Relaxed structures: Hf

Shear strain was applied to pure Hf between [0001] and [11-20]. The strain is the decrease of the right angle between them, in hundredths of a radian. Only the atoms relaxed in the strained cells.

Hf (P63/mmc), relaxed in vdW-DF-cx (SIESTA):
{"group": "P6_3/mmc", "cell": {"a": 3.165, "c": 5.016}, "sites": [["Hf", "2c", "1/3", "2/3", 0.25]]}

Hf (P63/mmc), +1.5% shear strain between [0001] and [11-20], relaxed in PBEsol (our DFT code):
{"group": "C2/c", "cell": {"a": 3.16, "b": 5.473, "c": 5.001, "beta": 90.86}, "sites": [["Hf", "4e", 0, 0.3334, 0.75]]}

Hf (P63/mmc), +1.5% shear strain between [0001] and [11-20], relaxed in r2SCAN (our DFT code):
{"group": "C2/c", "cell": {"a": 3.199, "b": 5.541, "c": 5.043, "beta": 90.86}, "sites": [["Hf", "4e", 0, 0.3334, 0.75]]}

Hf (P63/mmc), +3% shear strain between [0001] and [11-20], relaxed in PBEsol (our DFT code):
{"group": "C2/c", "cell": {"a": 3.16, "b": 5.473, "c": 5.001, "beta": 91.72}, "sites": [["Hf", "4e", 0, 0.3336, 0.75]]}

Hf (P63/mmc), +3% shear strain between [0001] and [11-20], relaxed in r2SCAN (our DFT code):
{"group": "C2/c", "cell": {"a": 3.2, "b": 5.541, "c": 5.044, "beta": 91.72}, "sites": [["Hf", "4e", 0, 0.3335, 0.75]]}

Hf (P63/mmc), +4.5% shear strain between [0001] and [11-20], relaxed in PBEsol (our DFT code):
{"group": "C2/c", "cell": {"a": 3.16, "b": 5.473, "c": 5.002, "beta": 92.58}, "sites": [["Hf", "4e", 0, 0.3338, 0.75]]}

Hf (P63/mmc), +4.5% shear strain between [0001] and [11-20], relaxed in PBE (VASP):
{"group": "C2/c", "cell": {"a": 3.203, "b": 5.546, "c": 5.057, "beta": 92.58}, "sites": [["Hf", "4e", 0, 0.3338, 0.75]]}

Hf (P63/mmc), +4.5% shear strain between [0001] and [11-20], relaxed in r2SCAN (our DFT code):
{"group": "C2/c", "cell": {"a": 3.2, "b": 5.541, "c": 5.044, "beta": 92.58}, "sites": [["Hf", "4e", 0, 0.3337, 0.75]]}

Hf (P63/mmc), +4.5% shear strain between [0001] and [11-20], relaxed in vdW-DF-cx (SIESTA):
{"group": "C2/c", "cell": {"a": 3.166, "b": 5.482, "c": 5.017, "beta": 92.58}, "sites": [["Hf", "4e", 0, 0.3338, 0.75]]}
